Relaxed structures: Bi12TiO20

In Bi12TiO20, every Ti atom was replaced by Zr or Hf. Each began in the structure of Bi12TiO20, and the atoms and the lattice relaxed within its symmetry.

Bi12TiO20 (I23), relaxed in HSE06 (VASP):
{"group": "I23", "cell": {"a": 10.23}, "sites": [["Bi", "24f", 0.0169, 0.3186, 0.8231], ["O", "8c", 0.1028, 0.1028, 0.1028], ["O", "8c", 0.1925, 0.1925, 0.8075], ["O", "24f", 0.0127, 0.2561, 0.3664], ["Ti", "2a", 0, 0, 0]]}

Bi12TiO20 (I23), relaxed in PBEsol (GPAW):
{"group": "I23", "cell": {"a": 10.136}, "sites": [["Bi", "24f", 0.0147, 0.3196, 0.8242], ["O", "8c", 0.1042, 0.1042, 0.1042], ["O", "8c", 0.1942, 0.1942, 0.8058], ["O", "24f", 0.0108, 0.2485, 0.3677], ["Ti", "2a", 0, 0, 0]]}

Bi12TiO20 (I23), relaxed in r2SCAN (VASP):
{"group": "I23", "cell": {"a": 10.216}, "sites": [["Bi", "24f", 0.0153, 0.3191, 0.8234], ["O", "8c", 0.1035, 0.1035, 0.1035], ["O", "8c", 0.1931, 0.1931, 0.8069], ["O", "24f", 0.0122, 0.2513, 0.3669], ["Ti", "2a", 0, 0, 0]]}

Bi12ZrO20 (I23), relaxed in PBEsol (GPAW):
{"group": "I23", "cell": {"a": 10.184}, "sites": [["Bi", "24f", 0.0117, 0.3203, 0.8246], ["O", "8c", 0.1115, 0.1115, 0.1115], ["O", "8c", 0.1833, 0.1833, 0.8167], ["O", "24f", 0.0124, 0.2502, 0.3665], ["Zr", "2a", 0, 0, 0]]}

Bi12ZrO20 (I23), relaxed in r2SCAN (VASP):
{"group": "I23", "cell": {"a": 10.265}, "sites": [["Bi", "24f", 0.0125, 0.3197, 0.8235], ["O", "8c", 0.1114, 0.1114, 0.1114], ["O", "8c", 0.1833, 0.1833, 0.8167], ["O", "24f", 0.0135, 0.2527, 0.366], ["Zr", "2a", 0, 0, 0]]}

Bi12HfO20 (I23), relaxed in PBEsol (GPAW):
{"group": "I23", "cell": {"a": 10.184}, "sites": [["Bi", "24f", 0.0119, 0.3203, 0.8246], ["Hf", "2a", 0, 0, 0], ["O", "8c", 0.1116, 0.1116, 0.1116], ["O", "8c", 0.1839, 0.1839, 0.8161], ["O", "24f", 0.0122, 0.2503, 0.3665]]}
